Relaxed structures: Hf2SSe3

In Hf2SSe3, one S atom in 4 was replaced by As, Br or I. All runs used one cell of 24 atoms, in which the atoms and the lattice relaxed.

As substituting for S in Hf2SSe3 (P3m1), 1 in 4, spin-polarized, relaxed in PBE+D3(BJ):
{"group": "P3m1", "cell": {"a": 7.37, "c": 11.933}, "sites": [["As", "1a", 0, 0, 0.859], ["Hf", "1b", "1/3", "2/3", 0.5037], ["Hf", "1b", "1/3", "2/3", 0.9912], ["Hf", "3d", 0.3322, 0.1661, 0.9922], ["Hf", "3d", 0.3334, 0.1667, 0.502], ["S", "3d", 0.0012, 0.5006, 0.8757], ["Se", "1a", 0, 0, 0.3679], ["Se", "1c", "2/3", "1/3", 0.129], ["Se", "1c", "2/3", "1/3", 0.6361], ["Se", "3d", 0.0013, 0.5007, 0.3683], ["Se", "3d", 0.1657, 0.3313, 0.637], ["Se", "3d", 0.167, 0.3341, 0.1292]]}

Br substituting for S in Hf2SSe3 (P3m1), 1 in 4, relaxed in PBE+D3(BJ):
{"group": "P3m1", "cell": {"a": 7.372, "c": 12.162}, "sites": [["Br", "1a", 0, 0, 0.8593], ["Hf", "1b", "1/3", "2/3", 0.4984], ["Hf", "1b", "1/3", "2/3", 0.9944], ["Hf", "3d", 0.3334, 0.1667, 0.5003], ["Hf", "3d", 0.3468, 0.1734, 0.9985], ["S", "3d", 0.5009, 0.0019, 0.8791], ["Se", "1a", 0, 0, 0.3689], ["Se", "1c", "2/3", "1/3", 0.1352], ["Se", "1c", "2/3", "1/3", 0.6322], ["Se", "3d", 0.1651, 0.3302, 0.1265], ["Se", "3d", 0.1677, 0.3354, 0.6314], ["Se", "3d", 0.5003, 0.0006, 0.3681]]}

I substituting for S in Hf2SSe3 (P3m1), 1 in 4, relaxed in PBE+D3(BJ):
{"group": "P3m1", "cell": {"a": 7.391, "c": 12.342}, "sites": [["Hf", "1b", "1/3", "2/3", 0.4935], ["Hf", "1b", "1/3", "2/3", 0.9984], ["Hf", "3d", 0.3335, 0.1668, 0.4976], ["Hf", "3d", 0.3483, 0.1742, 0.0036], ["I", "1a", 0, 0, 0.8483], ["S", "3d", 0.501, 0.002, 0.8856], ["Se", "1a", 0, 0, 0.3686], ["Se", "1c", "2/3", "1/3", 0.1388], ["Se", "1c", "2/3", "1/3", 0.6278], ["Se", "3d", 0.1652, 0.3305, 0.1286], ["Se", "3d", 0.1686, 0.3373, 0.6258], ["Se", "3d", 0.5008, 0.0016, 0.3669]]}
